Co2Ni (P4/nmm)

Co2Ni was built from Fe2Ni (Cmme; itself made from Fe by substitution) by replacing Fe by Co.

We optimised the atoms and lattice with plane-wave PBEsol in Quantum ESPRESSO, keeping the symmetry. For comparison we relaxed it with the machine-learned potential MACE-MPA-0.

Computing times, on virtual CPUs of a shared Intel Xeon server
Method | k-points | One run
PBEsol (Quantum ESPRESSO) | 15×15×3 | 4.5 min on 8 CPUs
MACE-MPA-0 | n/a | under 1 s on 1 CPU
One run is the wall time to compute the 6-atom cell from scratch, at fixed geometry with those k-points, plus any analysis of its bands, orbitals and charges, which differs between methods.

The cell's proportions changed by 36% as it relaxed. The density of states is a broadened average over interpolated bands, and can be 20% or more from the value at the Fermi level itself. The spins were started parallel, and another order may lie lower.

{"space_group": "P4/nmm (No. 129, origin choice 1)", "abc_angstrom": [2.448, 2.448, 10.395], "angles": [90, 90, 90], "sites": [["Co", "2c", 0, 0.5, 0.0831], ["Co", "2c", 0.5, 0, 0.2493], ["Ni", "2c", 0, 0.5, 0.4153]]}

At 0 K, MACE-MPA-0 finds no imaginary vibration at the zone centre.

Property | PBEsol | MACE-MPA-0
Formation energy (eV/atom) | 0.002 | 0.003
Spin moment per atom (μB) | 1.32 | n/a
Volume per atom (Å³) | 10.38 | 10.92
Bulk modulus (GPa) | n/a | 209
Density of states at E_F (states/eV per atom) | 1.08 | n/a

It has no band gap in PBEsol, and the states at the Fermi level are mainly Co d and Ni d.

A sample of this composition has been made, with a cell that fits Fm-3m (Nesterov et al., 2022).